CaMnOS (Pmmm)

CaMnOS was derived from CaCuOS (Pmmm; itself made from CaCuO2 by substitution) by replacing Cu by Mn.

Structure relaxed by PBE in the program VASP. Relaxed separately: the machine-learned potential MACE-MPA-0.

Computing times, on virtual CPUs of a shared server
Method | k-points | One run
PBE (VASP) | 11×9×10 | 2.7 min on 2 CPUs
MACE-MPA-0 | n/a | under 1 s on 1 CPU
One run is the wall time to compute the 4-atom cell from scratch, at fixed geometry with those k-points, plus any analysis of its bands, orbitals and charges, which differs between methods.

A machine-learned potential finds that this structure, once disturbed, distorts and gains at least 205 meV per atom. The density of states is a broadened average over interpolated bands, and can be 20% or more from the value at the Fermi level itself. The formation energy's elemental references include antiferromagnetic fcc Mn and the S8 molecule. The Fermi velocity is from interpolated bands, which at times puts it 10 to 20% too low. Bulk CaMnOS was computed with parallel spins. At its relaxed geometry under PBE, the lower of two antiparallel starts ends about 45 meV per magnetic atom higher, and no other order was tried.

data_CaMnOS
_symmetry_space_group_name_H-M 'Pmmm'
_symmetry_Int_Tables_number 47
_cell_length_a 3.778
_cell_length_b 3.925
_cell_length_c 4.736
_cell_angle_alpha 90
_cell_angle_beta 90
_cell_angle_gamma 90
loop_
_atom_site_label
_atom_site_fract_x
_atom_site_fract_y
_atom_site_fract_z
O1 0 0.5 0
S1 0 0 0.5
Ca1 0.5 0.5 0.5
Mn1 0 0 0

Formation energy (eV/atom): PBE gives −1.483
Spin moment per atom (μB): PBE gives 0.97
Volume per atom (Å³): PBE gives 17.56, MACE-MPA-0 gives 18.75
Density of states at E_F (states/eV per atom): PBE gives 0.35
Mean Fermi velocity (10⁵ m/s): PBE gives 3.6

It has no band gap in PBE, and the states at the Fermi level are mainly Mn d.

At 0 K, MACE-MPA-0 finds it unstable against strain.